Relaxed structures: BaFeRhP2

In BaFeRhP2, a fraction x of the Ba atoms was replaced by Sr. Every composition used one cell of 10 atoms with 2 of these sites, and the atoms and the lattice relaxed.

BaFeRhP2 (I-4m2), relaxed in PBEsol (our DFT code):
{"group": "I-4m2", "cell": {"a": 3.845, "c": 12.375}, "sites": [["Ba", "2a", 0, 0, 0], ["Fe", "2c", 0, 0.5, 0.25], ["P", "4e", 0, 0, 0.3461], ["Rh", "2d", 0, 0.5, 0.75]]}

BaFeRhP2 (started in I-4m2), relaxed in MS1 (VASP):
{"group": "F222", "cell": {"a": 5.481, "b": 5.482, "c": 12.56}, "sites": [["Ba", "4a", 0, 0, 0], ["Fe", "4c", 0.25, 0.25, 0.25], ["P", "8g", 0, 0, 0.3443], ["Rh", "4d", 0.25, 0.25, 0.75]]}

BaFeRhP2 (I-4m2), relaxed in HSE06 (our DFT code):
{"group": "I-4m2", "cell": {"a": 3.871, "c": 12.403}, "sites": [["Ba", "2a", 0, 0, 0], ["Fe", "2c", 0, 0.5, 0.25], ["P", "4e", 0, 0, 0.3424], ["Rh", "2d", 0, 0.5, 0.75]]}

BaSrFe2Rh2P4 (C222), relaxed in PBEsol (our DFT code):
{"group": "C222", "cell": {"a": 5.434, "b": 11.993, "c": 5.433}, "sites": [["Ba", "2c", 0, 0.5, 0.5], ["Fe", "4k", 0.25, 0.25, 0.2485], ["P", "4g", 0, 0.3505, 0], ["P", "4h", 0, 0.1518, 0.5], ["Rh", "4k", 0.25, 0.25, 0.7519], ["Sr", "2a", 0, 0, 0]]}

BaSrFe2Rh2P4 (C222), relaxed in MS1 (VASP):
{"group": "C222", "cell": {"a": 5.474, "b": 12.204, "c": 5.473}, "sites": [["Ba", "2c", 0, 0.5, 0.5], ["Fe", "4k", 0.25, 0.25, 0.2488], ["P", "4g", 0, 0.3483, 0], ["P", "4h", 0, 0.1535, 0.5], ["Rh", "4k", 0.25, 0.25, 0.7516], ["Sr", "2a", 0, 0, 0]]}

BaSrFe2Rh2P4 (C222), relaxed in HSE06 (our DFT code):
{"group": "C222", "cell": {"a": 5.467, "b": 12.023, "c": 5.466}, "sites": [["Ba", "2c", 0, 0.5, 0.5], ["Fe", "4k", 0.25, 0.25, 0.2485], ["P", "4g", 0, 0.347, 0], ["P", "4h", 0, 0.1554, 0.5], ["Rh", "4k", 0.25, 0.25, 0.7518], ["Sr", "2a", 0, 0, 0]]}

SrFeRhP2 (I-4m2), relaxed in PBEsol (our DFT code):
{"group": "I-4m2", "cell": {"a": 3.84, "c": 11.52}, "sites": [["Fe", "2c", 0, 0.5, 0.25], ["P", "4e", 0, 0, 0.3537], ["Rh", "2d", 0, 0.5, 0.75], ["Sr", "2a", 0, 0, 0]]}

SrFeRhP2 (I-4m2), relaxed in HSE06 (our DFT code):
{"group": "I-4m2", "cell": {"a": 3.86, "c": 11.577}, "sites": [["Fe", "2c", 0, 0.5, 0.25], ["P", "4e", 0, 0, 0.3499], ["Rh", "2d", 0, 0.5, 0.75], ["Sr", "2a", 0, 0, 0]]}
